Relaxed structures: HfZrCl6

In HfZrCl6, a fraction x of the Zr atoms was replaced by Ti. Every composition used one cell of 16 atoms with 2 of these sites, and the atoms and the lattice relaxed.

HfZrCl6 (P-31m), relaxed in PBE+D3(BJ) (VASP):
{"group": "P-31m", "cell": {"a": 6.328, "c": 5.981}, "sites": [["Cl", "6k", 0, 0.3227, 0.2439], ["Hf", "1a", 0, 0, 0], ["Zr", "1b", 0, 0, 0.5]]}
